Relaxed structures: TiTaCo3Cu

In TiTaCo3Cu, every Cu atom was replaced by Ni, Ag or Ir. Each began in the structure of TiTaCo3Cu, and the atoms and the lattice relaxed within its symmetry.

TiTaCo3Cu (R3m), relaxed in r2SCAN+rVV10:
{"group": "R3m", "cell": {"a": 4.748, "c": 11.299}, "sites": [["Co", "9b", 0.167, 0.3341, 0.4592], ["Cu", "3a", 0, 0, 0.6261], ["Ta", "3a", 0, 0, 0.2492], ["Ti", "3a", 0, 0, 0.9971]]}

TiTaCo3Ni (R3m), spin-polarized, relaxed in PBEsol:
{"group": "R3m", "cell": {"a": 4.687, "c": 11.379}, "sites": [["Co", "9b", 0.1672, 0.3344, 0.4588], ["Ni", "3a", 0, 0, 0.6257], ["Ta", "3a", 0, 0, 0.2488], ["Ti", "3a", 0, 0, 0.9992]]}

TiTaCo3Ag (R3m), spin-polarized, unstable to distortion according to a learned potential, relaxed in PBEsol:
{"group": "R3m", "cell": {"a": 4.781, "c": 12.146}, "sites": [["Ag", "3a", 0, 0, 0.3667], ["Co", "9b", 0.1673, 0.3346, 0.201], ["Ta", "3a", 0, 0, 0.7722], ["Ti", "3a", 0, 0, 0.008]]}

TiTaCo3Ir (R3m), spin-polarized, unstable to distortion according to a learned potential, relaxed in r2SCAN+rVV10:
{"group": "R3m", "cell": {"a": 4.667, "c": 12.748}, "sites": [["Co", "9b", 0.0003, 0.5001, 0.1242], ["Ir", "3a", 0, 0, 0.625], ["Ta", "3a", 0, 0, 0.2401], ["Ti", "3a", 0, 0, 0.0124]]}

TiTaCo3Ag (R3m), held on the lattice of TiTaCo3Cu, relaxed in r2SCAN:
{"group": "R3m", "cell": {"a": 4.762, "c": 11.331}, "sites": [["Ag", "3a", 0, 0, 0.6274], ["Co", "9b", 0.1667, 0.3334, 0.4602], ["Ta", "3a", 0, 0, 0.2448], ["Ti", "3a", 0, 0, 0.9972]]}

TiTaCo3Ag (R3m), held on the lattice of TiTaCo3Cu, relaxed in PBEsol:
{"group": "R3m", "cell": {"a": 4.739, "c": 11.308}, "sites": [["Ag", "3a", 0, 0, 0.6275], ["Co", "9b", 0, 0.5, 0.127], ["Ta", "3a", 0, 0, 0.2442], ["Ti", "3a", 0, 0, 0.9973]]}
